Crystal record: ZrPt3SSe7 (Cm)

ZrPt3SSe7 was derived from ZrSn3SSe7 (Cm; itself made from SnSe2 by substitution) by replacing Sn by Pt.

We optimised the atoms and lattice with plane-wave r2SCAN+rVV10 in VASP, keeping the symmetry. We then ran the hybrid HSE06 (VASP) on the result. For comparison we relaxed it with rev-vdW-DF2 (VASP).

Computing times, on virtual CPUs of a shared Intel Xeon server
Method | k-points | One run
r2SCAN+rVV10 (VASP) | 8×5×8 | 3.4 min on 16 CPUs
rev-vdW-DF2 (VASP) | 8×5×8 | 3.4 min on 12 CPUs
SCAN+rVV10 (VASP) | 8×5×8 | 4.6 min on 8 CPUs
HSE06 (VASP) | 5×3×5 | 48 min on 16 CPUs
One run is the wall time to compute the 12-atom cell from scratch, at fixed geometry with those k-points, plus any analysis of its bands, orbitals and charges, which differs between methods. Semilocal runs correct the energies, forces and stresses of HSE06 (VASP) for a coarse k-mesh, and a single run's time leaves them out.

Spin-orbit coupling is left out of the properties listed below, though the crystal holds Pt. The formation energy's elemental references include the S8 molecule. The HSE06 k-mesh is coarse, which can put its gap about 0.1 eV off.

The crystal is monoclinic (Cm). Its primitive cell in POSCAR format:
ZrPt3SSe7
1.0
0 3.7096 0
-1.5986 0 6.0986
11.9635 -1.8548 -0.2418
S Se Zr Pt
1 7 1 3
Direct
0.6835 0.0322 0.367
0.3224 0.99 0.6447
0.4427 0.7764 0.8853
0.805 0.4458 0.61
0.9442 0.2822 0.8884
0.5585 0.2267 0.117
0.0599 0.7296 0.1198
0.1865 0.4986 0.373
0.7482 0.7895 0.4964
0.0007 0.0032 0.0015
0.5019 0.5044 0.0039
0.2465 0.2214 0.493

Zr has 1 S at 2.46 and 5 Se at 2.64 to 2.86 Å.

Property | Method and value
Band gap (eV) | r2SCAN+rVV10 gives 0.18, HSE06 gives 0.48, rev-vdW-DF2 gives 0.00
Formation energy (eV/atom) | r2SCAN+rVV10 gives −0.702, rev-vdW-DF2 gives −0.604
Volume per atom (Å³) | r2SCAN+rVV10 gives 22.44, rev-vdW-DF2 gives 21.86